Mg2Ir3Ga (R-3m)

Mg2Ir3Ga was built from Mg2Co3Ga (R-3m) by replacing Co by Ir.

Method
We optimised the atoms and lattice with plane-wave r2SCAN in our DFT code, keeping the symmetry. For comparison we relaxed it with the hybrid HSE06 (our DFT code), PBEsol (our DFT code) and the machine-learned potential SevenNet-l3i5.

Computing times, on virtual CPUs of a shared AMD EPYC server
Method | k-points | One run
r2SCAN (our DFT code) | 10×10×10 | 54 s on 1 CPU
PBEsol (our DFT code) | 10×10×10 | 41 s on 1 CPU
MS-PBEl (VASP) | 10×10×10 | not given
TPSS (VASP) | 10×10×10 | not given
HSE06 (our DFT code) | 8×8×8 | 45 s on 6 CPUs
SevenNet-l3i5 | n/a | under 1 s on 1 CPU
One run is the wall time to compute the 6-atom cell from scratch, at fixed geometry with those k-points, plus any analysis of its bands, orbitals and charges, which differs between methods.

HSE06 tends to make a metal's bands too wide and its moments too large, so a GGA is often nearer to measurement. The density of states is a broadened average over interpolated bands, and can be 20% or more from the value at the Fermi level itself.

Structure
data_Mg2Ir3Ga
_symmetry_space_group_name_H-M 'R-3m'
_symmetry_Int_Tables_number 166
_cell_length_a 5.338
_cell_length_b 5.338
_cell_length_c 11.74
_cell_angle_alpha 90
_cell_angle_beta 90
_cell_angle_gamma 120
loop_
_atom_site_label
_atom_site_fract_x
_atom_site_fract_y
_atom_site_fract_z
Mg1 0 0 0.376
Ir1 0 0.5 0.5
Ga1 0 0 0

Properties
Property | Method and value
Formation energy (eV/atom) | r2SCAN gives −0.357, HSE06 gives −0.374, PBEsol gives −0.281, SevenNet-l3i5 gives −0.419
Volume per atom (Å³) | r2SCAN gives 16.09, HSE06 gives 16.04, PBEsol gives 15.99, SevenNet-l3i5 gives 16.32
Bulk modulus (GPa) | r2SCAN gives 178, HSE06 gives 179, PBEsol gives 178, SevenNet-l3i5 gives 178
Density of states at E_F (states/eV per atom) | r2SCAN gives 0.81, HSE06 gives 0.55, PBEsol gives 0.94
Shear modulus (GPa) | r2SCAN gives 58, HSE06 gives 55, PBEsol gives 58, SevenNet-l3i5 gives 48
Debye temperature from elasticity (K) | r2SCAN gives 293, HSE06 gives 283, PBEsol gives 291, SevenNet-l3i5 gives 266

It has no band gap in r2SCAN, and the states at the Fermi level are mainly Ir d. It has none in HSE06 either. r2SCAN-L in the program VASP has no result, as it failed a test of convergence.

Stability
At 0 K, PBEsol finds it unstable, with imaginary vibration at the zone centre (down to 31i cm⁻¹).